Relaxed structures: Si

In pure Si, a fraction x of the Si atoms was replaced by Ge. Every composition used one cell of 8 atoms, and the atoms and the lattice relaxed.

Si5Ge3 (P1), relaxed in PBE:
8
Lattice="-3.3971 3.3886 3.3976 3.3889 -3.3961 3.397 3.4049 3.404 -3.4051" pbc="T T T"
Ge 4.411 2.355 -0.987
Si 1.025 4.433 -0.991
Ge 1.012 1.028 0.994
Si 2.39 4.38 0.99
Si -1.033 2.377 1.067
Si -1.028 4.388 2.35
Si 2.433 2.402 2.36
Ge 0.997 2.411 4.372

SiGe (Iba2), relaxed in PBE:
{"group": "Iba2", "cell": {"a": 6.842, "b": 6.844, "c": 6.842}, "sites": [["Ge", "8c", 0.1513, 0.3937, 0.8513], ["Si", "8c", 0.1462, 0.0962, 0.6487]]}

SiGe7 (R3), relaxed in PBE:
{"group": "R3", "cell": {"a": 9.885, "c": 6.087}, "sites": [["Ge", "3a", 0, 0, 0.8047], ["Ge", "9b", 0.028, 0.7678, 0.2629], ["Ge", "9b", 0.0999, 0.3996, 0.4024], ["Si", "3a", 0, 0, 0.1995]]}
